Monoclinic PbSn2HgTe4 from first principles

The starting structure is a calculated one from the Alexandria database (agm004820273).

How was it computed?
We optimised the atoms and lattice with plane-wave r2SCAN in our DFT code, keeping the symmetry. For comparison we relaxed it with PBEsol (our DFT code), the machine-learned potential SevenNet-l3i5 and the hybrid HSE06 (our DFT code).

Computing times, on virtual CPUs of a shared AMD EPYC server
Method | k-points | One run
r2SCAN (our DFT code) | 5×9×5 | 75 s on 2 CPUs
r2SCAN (VASP) | 5×9×5 | not given
PBEsol (our DFT code) | 5×9×5 | 82 s on 1 CPU
SCAN (VASP) | 5×9×5 | not given
HSE06 (our DFT code) | 5×9×5 | 85 s on 8 CPUs
HSEsol (our DFT code) | 5×9×5 | 94 s on 8 CPUs
SevenNet-l3i5 | n/a | under 1 s on 1 CPU
One run is the wall time to compute the 8-atom cell from scratch, at fixed geometry with those k-points, plus any analysis of its bands, orbitals and charges, which differs between methods.

HSE06 tends to make a metal's bands too wide and its moments too large, so a GGA is often nearer to measurement. The density of states is a broadened average over interpolated bands, and can be 20% or more from the value at the Fermi level itself.

Where are the atoms?
data_PbSn2HgTe4
_symmetry_space_group_name_H-M 'P2/m'
_symmetry_Int_Tables_number 10
_cell_length_a 7.79
_cell_length_b 4.47
_cell_length_c 7.816
_cell_angle_alpha 90
_cell_angle_beta 110.34
_cell_angle_gamma 90
loop_
_atom_site_label
_atom_site_fract_x
_atom_site_fract_y
_atom_site_fract_z
Sn1 0 0.5 0.5
Sn2 0.5 0 0.5
Te1 0.7439 0 0.2492
Te2 0.2529 0.5 0.259
Hg1 0.5 0.5 0
Pb1 0 0 0

What does the calculation predict?
Property | r2SCAN | PBEsol | SevenNet-l3i5 | HSE06
Formation energy (eV/atom) | −0.258 | −0.238 | −0.257 | −0.251
Bulk modulus (GPa) | n/a | 47 | 38 | n/a
Density of states within 0.4 eV of E_F (states/eV per atom) | 0.33 | 0.35 | n/a | 0.26
Shear modulus (GPa) | n/a | 14 | 18 | n/a

What is known of its stability?
At 0 K, PBEsol finds no imaginary vibration at the zone centre, though SevenNet-l3i5 finds it unstable, with imaginary vibration in a supercell of 64 atoms (down to 33i cm⁻¹).